Relaxed structures: Ga2Te5

A uniaxial stress strained Ga2Te5 along [001]. Positive strain is tensile. The atoms and the rest of the lattice relaxed, so that the only stress is the imposed one.

Ga2Te5 (I4/m), -2.4% uniaxial strain along [001], relaxed in r2SCAN (our DFT code):
{"group": "I4/m", "cell": {"a": 8.204, "c": 6.753}, "sites": [["Ga", "4d", 0, 0.5, 0.25], ["Te", "2a", 0, 0, 0], ["Te", "8h", 0.1737, 0.6763, 0.5]]}

Ga2Te5 (I4/m), -2.4% uniaxial strain along [001], relaxed in PBEsol (our DFT code):
{"group": "I4/m", "cell": {"a": 7.916, "c": 6.648}, "sites": [["Ga", "4d", 0, 0.5, 0.25], ["Te", "2a", 0, 0, 0], ["Te", "8h", 0.1722, 0.6938, 0.5]]}

Ga2Te5 (I4/m), -2.4% uniaxial strain along [001], relaxed in AM05 (VASP):
{"group": "I4/m", "cell": {"a": 8.04, "c": 6.686}, "sites": [["Ga", "4d", 0, 0.5, 0.25], ["Te", "2a", 0, 0, 0], ["Te", "8h", 0.1743, 0.6853, 0.5]]}

Ga2Te5 (I4/m), -1.2% uniaxial strain along [001], relaxed in r2SCAN (our DFT code):
{"group": "I4/m", "cell": {"a": 8.176, "c": 6.836}, "sites": [["Ga", "4d", 0, 0.5, 0.25], ["Te", "2a", 0, 0, 0], ["Te", "8h", 0.1726, 0.6768, 0.5]]}

Ga2Te5 (I4/m), -1.2% uniaxial strain along [001], relaxed in PBEsol (our DFT code):
{"group": "I4/m", "cell": {"a": 7.893, "c": 6.729}, "sites": [["Ga", "4d", 0, 0.5, 0.25], ["Te", "2a", 0, 0, 0], ["Te", "8h", 0.1712, 0.6939, 0.5]]}

Ga2Te5 (I4/m), -1.2% uniaxial strain along [001], relaxed in AM05 (VASP):
{"group": "I4/m", "cell": {"a": 8.011, "c": 6.769}, "sites": [["Ga", "4d", 0, 0.5, 0.25], ["Te", "2a", 0, 0, 0], ["Te", "8h", 0.1731, 0.6857, 0.5]]}

Ga2Te5 (I4/m), +1.2% uniaxial strain along [001], relaxed in r2SCAN (our DFT code):
{"group": "I4/m", "cell": {"a": 8.127, "c": 7.002}, "sites": [["Ga", "4d", 0, 0.5, 0.25], ["Te", "2a", 0, 0, 0], ["Te", "8h", 0.1705, 0.6771, 0.5]]}

Ga2Te5 (I4/m), +1.2% uniaxial strain along [001], relaxed in PBEsol (our DFT code):
{"group": "I4/m", "cell": {"a": 7.857, "c": 6.893}, "sites": [["Ga", "4d", 0, 0.5, 0.25], ["Te", "2a", 0, 0, 0], ["Te", "8h", 0.1692, 0.6935, 0.5]]}

Ga2Te5 (I4/m), +1.2% uniaxial strain along [001], relaxed in AM05 (VASP):
{"group": "I4/m", "cell": {"a": 7.977, "c": 6.933}, "sites": [["Ga", "4d", 0, 0.5, 0.25], ["Te", "2a", 0, 0, 0], ["Te", "8h", 0.1712, 0.6852, 0.5]]}

Ga2Te5 (I4/m), +2.4% uniaxial strain along [001], relaxed in r2SCAN (our DFT code):
{"group": "I4/m", "cell": {"a": 8.108, "c": 7.085}, "sites": [["Ga", "4d", 0, 0.5, 0.25], ["Te", "2a", 0, 0, 0], ["Te", "8h", 0.1696, 0.6771, 0.5]]}

Ga2Te5 (I4/m), +2.4% uniaxial strain along [001], relaxed in PBEsol (our DFT code):
{"group": "I4/m", "cell": {"a": 7.843, "c": 6.975}, "sites": [["Ga", "4d", 0, 0.5, 0.25], ["Te", "2a", 0, 0, 0], ["Te", "8h", 0.1683, 0.6931, 0.5]]}

Ga2Te5 (I4/m), +2.4% uniaxial strain along [001], relaxed in AM05 (VASP):
{"group": "I4/m", "cell": {"a": 7.963, "c": 7.015}, "sites": [["Ga", "4d", 0, 0.5, 0.25], ["Te", "2a", 0, 0, 0], ["Te", "8h", 0.1703, 0.6847, 0.5]]}

Ga2Te5 (I4/m), +2.4% uniaxial strain along [001], other dimensions held, relaxed in r2SCAN (our DFT code):
{"group": "I4/m", "cell": {"a": 8.15, "c": 7.085}, "sites": [["Ga", "4d", 0, 0.5, 0.25], ["Te", "2a", 0, 0, 0], ["Te", "8h", 0.1703, 0.6749, 0.5]]}

Ga2Te5 (I4/m), +2.4% uniaxial strain along [001], other dimensions held, relaxed in PBEsol (our DFT code):
{"group": "I4/m", "cell": {"a": 7.873, "c": 6.975}, "sites": [["Ga", "4d", 0, 0.5, 0.25], ["Te", "2a", 0, 0, 0], ["Te", "8h", 0.1688, 0.6915, 0.5]]}

Ga2Te5 (I4/m), +2.4% uniaxial strain along [001], other dimensions held, relaxed in AM05 (VASP):
{"group": "I4/m", "cell": {"a": 7.99, "c": 7.015}, "sites": [["Ga", "4d", 0, 0.5, 0.25], ["Te", "2a", 0, 0, 0], ["Te", "8h", 0.1707, 0.6833, 0.5]]}
